Relaxed structures: In5NAs4

Films of In5NAs4 with (11-20) faces were cut to different thicknesses. Each has the bulk's composition, and bare surfaces. Indices refer to the conventional cell of the ordered crystal (R3m). The in-plane lattice was held at the bulk's, and all atoms relaxed.

The (11-20) surface of In5NAs4 (R3m), 4.2 Å film, relaxed in PBE:
20
Lattice="17.4831 -0.0002 0 -1.0204 7.2443 0 0 0 15.1126" pbc="T T F"
As 6.813 2.143 6.088
As -0.411 3.085 6.094
As 2.696 6.218 6.09
As 10.01 5.253 6.181
In 9.135 2.931 7.141
In 1.872 3.923 7.192
In 4.988 7.076 7.166
N 14.102 0.557 7.389
In 12.334 5.824 7.353
In 16.148 1.021 7.481
In 15.638 4.643 7.631
N 13.592 4.179 7.723
In 12.845 2.202 7.76
In 2.382 0.301 7.92
In 5.498 3.454 7.947
In 8.624 6.553 7.971
As 10.521 1.631 8.931
As 3.207 2.596 9.022
As 6.303 5.765 9.024
As -0.922 6.707 9.018

The (11-20) surface of In5NAs4 (R3m), 6.3 Å film, relaxed in PBE:
30
Lattice="17.4831 -0.0002 0 -1.0204 7.2443 0 0 0 17.2251" pbc="T T F"
As 6.687 2.283 6.147
As 2.498 6.528 6.139
As 16.625 3.595 6.158
As 10.062 5.236 6.167
In 9.22 2.801 6.763
In 1.693 4.08 6.782
In 5.024 7.034 6.772
N 14.038 0.508 6.939
In 16.048 1.123 6.85
In 12.541 5.663 7.074
In 2.707 0.073 8.613
As 10.556 1.423 8.613
In 13.212 1.76 8.613
As 3.119 2.733 8.613
In 5.835 3.062 8.613
N 13.473 4.238 8.613
In 15.692 4.417 8.613
As 6.421 5.686 8.613
In 9.122 6.015 8.613
As -0.98 6.985 8.613
In 12.541 5.663 10.151
N 14.038 0.508 10.286
In 16.048 1.123 10.375
In 1.693 4.08 10.443
In 9.22 2.801 10.462
In 5.024 7.034 10.453
As 6.687 2.283 11.078
As 16.625 3.595 11.067
As 10.062 5.236 11.058
As 2.498 6.528 11.086

The (11-20) surface of In5NAs4 (R3m), 8.5 Å film, relaxed in PBE:
40
Lattice="17.4831 -0.0002 0 -1.0204 7.2443 0 0 0 19.3377" pbc="T T F"
As 6.769 2.273 6.035
As 16.622 3.533 6.084
As 10.105 5.268 6.132
As 2.443 6.52 6.063
In 4.931 7.108 6.825
In 9.238 2.874 6.86
In 1.644 4.105 6.851
In 16.05 1.146 7.035
N 14.055 0.495 7.244
In 12.446 5.67 7.359
In 2.603 0.151 8.449
In 5.782 3.177 8.359
In 15.654 4.461 8.443
In 8.938 6.171 8.375
As 3.128 2.765 8.6
As 10.528 1.507 8.708
In 13.205 1.823 8.707
N 13.472 4.248 8.7
As 6.295 5.777 8.655
As 16.434 6.991 8.738
N 13.982 0.625 10.637
As 16.944 3.369 10.6
As 10.018 5.13 10.63
In 12.695 5.445 10.63
As 6.805 2.155 10.682
As 2.618 6.387 10.738
In 16.164 0.839 10.895
In 2.093 3.773 10.888
In 9.448 2.549 10.963
In 5.272 6.799 10.979
In 12.956 2.048 11.978
N 13.545 4.117 12.094
In 15.54 4.768 12.303
In 2.154 0.482 12.487
In 5.441 3.486 12.513
In 8.727 6.496 12.477
As 10.615 1.646 13.206
As 2.954 2.898 13.275
As 6.258 5.895 13.302
As 16.112 7.155 13.253
